Crystal record: BeZnSnGeP4 (Aem2)

This crystal was derived from Be2SnGeP4 (I-4) by replacing 50% of the Be by Zn in an ordered pattern, then rearranging the Be and Ge atoms into a pattern of space group Aem2.

Method
We optimised the atoms and lattice with plane-wave HSE06 in VASP, keeping the symmetry. For comparison we relaxed it with r2SCAN (VASP) and the machine-learned potential PET-MAD-S 1.6.

Computing times, on virtual CPUs of a shared Intel Xeon server
Method | k-points | One run
HSE06 (VASP) | 3×3×3 | 9.4 min on 16 CPUs
r2SCAN (VASP) | 4×4×4 | 3.5 min on 8 CPUs
HSEsol (VASP) | 3×3×2 | 4 min on 16 CPUs
PET-MAD-S 1.6 | n/a | under 1 s on 1 CPU
One run is the wall time to compute the 16-atom cell from scratch, at fixed geometry with those k-points, plus any analysis of its bands, orbitals and charges, which differs between methods. Semilocal runs correct the energies, forces and stresses of HSE06 (VASP) for a coarse k-mesh, and a single run's time leaves them out.

The formation energy's elemental references include orthorhombic P. The HSE06 k-mesh is coarse, which can put its gap about 0.05 eV off.

Structure
The crystal is orthorhombic (Aem2). Its primitive cell in POSCAR format:
BeZnSnGeP4
1.0
-2.7066 2.7066 5.4584
2.7066 -2.7066 5.4584
5.4146 5.4146 0
Zn Be Ge P Sn
2 2 2 8 2
Direct
0.9992 0.9992 0.0121
0.4992 0.4992 0.4879
0.0094 0.5094 0.25
0.5094 0.0094 0.25
0.4921 0.9921 0.75
0.9921 0.4921 0.75
0.897 0.3758 0.0139
0.397 0.8758 0.4861
0.3559 0.3559 0.2613
0.8712 0.8712 0.7594
0.8758 0.397 0.4861
0.3758 0.897 0.0139
0.8559 0.8559 0.2387
0.3712 0.3712 0.7406
0.4994 0.4994 0.0155
0.9994 0.9994 0.4845

Stability
At 0 K, PET-MAD-S 1.6 finds no imaginary vibration in a supercell of 64 atoms. In HSE06 another ordering, of space group C2, lies 33 meV/atom lower.

Properties
Band gap (eV): HSE06 gives 1.22, r2SCAN gives 0.74
Formation energy (eV/atom): HSE06 gives −0.224, r2SCAN gives −0.239, PET-MAD-S 1.6 gives −0.251
Volume per atom (Å³): HSE06 gives 20.00, r2SCAN gives 20.01, PET-MAD-S 1.6 gives 20.08
Bulk modulus (GPa): PET-MAD-S 1.6 gives 74

In HSE06 the gap is indirect; the valence edge is mainly P p.